Relaxed structures: SnZrO3

In SnZrO3, every Sn atom was replaced by Ge or Sr. Each began in the structure of SnZrO3, and the atoms and the lattice relaxed within its symmetry.

SnZrO3 (Pm-3m), unstable to distortion according to a learned potential, relaxed in PBEsol (GPAW):
{"group": "Pm-3m", "cell": {"a": 4.121}, "sites": [["O", "3c", 0, 0.5, 0.5], ["Sn", "1a", 0, 0, 0], ["Zr", "1b", 0.5, 0.5, 0.5]]}

GeZrO3 (Pm-3m), unstable to distortion according to a learned potential, relaxed in PBEsol (GPAW):
{"group": "Pm-3m", "cell": {"a": 4.079}, "sites": [["Ge", "1a", 0, 0, 0], ["O", "3c", 0, 0.5, 0.5], ["Zr", "1b", 0.5, 0.5, 0.5]]}

GeZrO3 (Pm-3m), held on the lattice of SnZrO3, relaxed in PBEsol (GPAW):
{"group": "Pm-3m", "cell": {"a": 4.121}, "sites": [["Ge", "1a", 0, 0, 0], ["O", "3c", 0, 0.5, 0.5], ["Zr", "1b", 0.5, 0.5, 0.5]]}
